Magnetic moments of BaCuVF7 (C2)

The starting structure is that of BaCuFeF7 (C2), with Fe replaced by V.

VASP relaxed the atoms and the lattice in PBE+U, with PBE PAW potentials (F, V_pv, Cu, Ba_sv_GW), a 520 eV cutoff, Gaussian smearing of 0.05 eV, U = 3.25 eV on V d and 3×3×5 k-points along the computed cell's own vectors. r2SCAN was run once at that geometry, with no U, from the same starting spins. The spins are collinear and spin–orbit coupling is left out, so no moment has an orbital part. An atom's moment is the part within a sphere round it, so the atoms' moments needn't add up to the cell's. In a test, such moments on V to Ni lay typically 0.2 to 0.4 μB from measured ordered moments. In a test, a search of spin orders like the one below ended with antiparallel spins for three in four known antiferromagnets, and with parallel ones for seven in eight ferromagnets.

Computing times, on virtual CPUs of a shared server
Method | k-points | Work | Runs | Total CPU time
PBE+U (VASP) | 3×3×5 | 1 cell of 20 atoms, relaxed | 14 | 33 h
r2SCAN (VASP) | 3×3×5 | 1 cell of 20 atoms, fixed geometry | 1 | 15 h
A total includes any relaxation, mostly from another method's geometry, and further runs for band edges, spin states, other properties or references, whose cells and meshes can differ.

The PBE+U formation energy is against the pure elements, each relaxed by the same method but with no U on V. It includes the fitted corrections of Wang et al. (2021) that the Materials Project uses: −0.462 eV for each F and −1.700 eV for each V. In a test on known compounds, such values lay typically 0.05 eV per atom from measured enthalpies, and over 0.18 in one case of ten. It doesn't show whether the crystal is stable against other compounds.

The crystal is monoclinic (C2). Its 20-atom cell in POSCAR format:
BaCuVF7
1.0
5.4613 -5.0907 0.0008
5.4613 5.0907 0.0008
-2.7714 0 5.0008
F V Cu Ba
14 2 2 2
Direct
0.6761 0.5846 0.2669
0.4154 0.3239 0.7331
0.3325 0.4169 0.2412
0.5831 0.6675 0.7588
0.044 0.4369 0.4839
0.5631 0.956 0.5161
0.9717 0.5354 0.0434
0.4646 0.0283 0.9566
0.8102 0.9466 0.2277
0.0534 0.1898 0.7723
0.1882 0.076 0.2448
0.924 0.8118 0.7552
0.178 0.822 0.5
0.8076 0.1924 0
0.0819 0.3031 0.1453
0.6969 0.9181 0.8547
0.9169 0.7142 0.377
0.2858 0.0831 0.623
0.6839 0.3161 0.5
0.3227 0.6773 0

Spin moments in μB, in the same order of atoms:
PBE+U: 0.08 −0.08 0.00 0.00 0.00 0.00 0.04 −0.04 0.00 0.00 −0.05 0.05 0.00 0.00 1.87 −1.87 0.68 −0.68 0.00 0.00
r2SCAN: 0.07 −0.07 0.00 0.00 0.00 0.00 0.04 −0.04 0.00 0.00 −0.03 0.03 0.00 0.00 1.81 −1.81 0.73 −0.73 0.00 0.00

Property | Method and value
Net spin moment of the 20-atom cell | PBE+U gives 0.00 μB, r2SCAN gives 0.00 μB
Formation energy | PBE+U gives −3.120 eV/atom
Volume | PBE+U gives 13.90 Å³ per atom

In PBE+U the state given has antiparallel spins that cancel, and a gap at the computed k-points. Its spins started with sizes of 3 μB on V and 1 μB on Cu. The crystal was first relaxed from a start with parallel spins, and two other patterns of signs were then tried at that geometry. The lower lay 15 meV per atom of Cu or V below the first state, so it was relaxed in its turn and is the one given. The first had parallel spins, with a net moment of 6.00 μB for this cell. An order that wasn't tried may lie lower. The relaxation kept the symmetry of the atoms and their starting spins. Any distortions of under 0.02 Å were then averaged out.